Relaxed structures: V4NiZn

In V4NiZn, every Ni atom was replaced by Co, Cu, Pd or Pt. Each began in the structure of V4NiZn, and the atoms and the lattice relaxed within its symmetry.

V4CoZn (P4/mmm), unstable to distortion according to a learned potential, relaxed in PBEsol (our DFT code):
{"group": "P4/mmm", "cell": {"a": 2.517, "c": 11.853}, "sites": [["Co", "1a", 0, 0, 0], ["V", "2g", 0, 0, 0.3237], ["V", "2h", 0.5, 0.5, 0.1459], ["Zn", "1d", 0.5, 0.5, 0.5]]}

V4CoZn (P4/mmm), unstable to distortion according to a learned potential, relaxed in HSE06 (our DFT code):
{"group": "P4/mmm", "cell": {"a": 2.521, "c": 11.954}, "sites": [["Co", "1a", 0, 0, 0], ["V", "2g", 0, 0, 0.3208], ["V", "2h", 0.5, 0.5, 0.145], ["Zn", "1d", 0.5, 0.5, 0.5]]}

V4CuZn (P4/mmm), unstable to distortion according to a learned potential, relaxed in PBEsol (our DFT code):
{"group": "P4/mmm", "cell": {"a": 2.492, "c": 12.31}, "sites": [["Cu", "1a", 0, 0, 0], ["V", "2g", 0, 0, 0.3299], ["V", "2h", 0.5, 0.5, 0.1602], ["Zn", "1d", 0.5, 0.5, 0.5]]}

V4CuZn (P4/mmm), unstable to distortion according to a learned potential, relaxed in HSE06 (our DFT code):
{"group": "P4/mmm", "cell": {"a": 2.49, "c": 12.615}, "sites": [["Cu", "1a", 0, 0, 0], ["V", "2g", 0, 0, 0.3281], ["V", "2h", 0.5, 0.5, 0.1638], ["Zn", "1d", 0.5, 0.5, 0.5]]}

V4PdZn (P4/mmm), unstable to distortion according to a learned potential, relaxed in PBEsol (our DFT code):
{"group": "P4/mmm", "cell": {"a": 2.562, "c": 12.223}, "sites": [["Pd", "1a", 0, 0, 0], ["V", "2g", 0, 0, 0.3311], ["V", "2h", 0.5, 0.5, 0.1644], ["Zn", "1d", 0.5, 0.5, 0.5]]}

V4PdZn (P4/mmm), unstable to distortion according to a learned potential, relaxed in HSE06 (our DFT code):
{"group": "P4/mmm", "cell": {"a": 2.554, "c": 12.464}, "sites": [["Pd", "1a", 0, 0, 0], ["V", "2g", 0, 0, 0.3287], ["V", "2h", 0.5, 0.5, 0.1641], ["Zn", "1d", 0.5, 0.5, 0.5]]}

V4PtZn (P4/mmm), unstable to distortion according to a learned potential, relaxed in PBEsol (our DFT code):
{"group": "P4/mmm", "cell": {"a": 2.589, "c": 12.115}, "sites": [["Pt", "1a", 0, 0, 0], ["V", "2g", 0, 0, 0.3317], ["V", "2h", 0.5, 0.5, 0.1632], ["Zn", "1d", 0.5, 0.5, 0.5]]}

V4PtZn (P4/mmm), unstable to distortion according to a learned potential, relaxed in BEEF-vdW (VASP):
{"group": "P4/mmm", "cell": {"a": 2.625, "c": 12.314}, "sites": [["Pt", "1a", 0, 0, 0], ["V", "2g", 0, 0, 0.3301], ["V", "2h", 0.5, 0.5, 0.163], ["Zn", "1d", 0.5, 0.5, 0.5]]}

V4PtZn (P4/mmm), unstable to distortion according to a learned potential, relaxed in HSE06 (our DFT code):
{"group": "P4/mmm", "cell": {"a": 2.583, "c": 12.304}, "sites": [["Pt", "1a", 0, 0, 0], ["V", "2g", 0, 0, 0.3289], ["V", "2h", 0.5, 0.5, 0.1615], ["Zn", "1d", 0.5, 0.5, 0.5]]}

V4PdZn (P4/mmm), held on the lattice of V4NiZn, relaxed in r2SCAN (our DFT code):
{"group": "P4/mmm", "cell": {"a": 2.51, "c": 12.15}, "sites": [["Pd", "1a", 0, 0, 0], ["V", "2g", 0, 0, 0.3331], ["V", "2h", 0.5, 0.5, 0.1659], ["Zn", "1d", 0.5, 0.5, 0.5]]}

V4PdZn (P4/mmm), held on the lattice of V4NiZn, relaxed in PBEsol (our DFT code):
{"group": "P4/mmm", "cell": {"a": 2.496, "c": 12.067}, "sites": [["Pd", "1a", 0, 0, 0], ["V", "2g", 0, 0, 0.3329], ["V", "2h", 0.5, 0.5, 0.1657], ["Zn", "1d", 0.5, 0.5, 0.5]]}

V4PdZn (P4/mmm), held on the lattice of V4NiZn, relaxed in HSE06 (our DFT code):
{"group": "P4/mmm", "cell": {"a": 2.494, "c": 12.247}, "sites": [["Pd", "1a", 0, 0, 0], ["V", "2g", 0, 0, 0.331], ["V", "2h", 0.5, 0.5, 0.1654], ["Zn", "1d", 0.5, 0.5, 0.5]]}
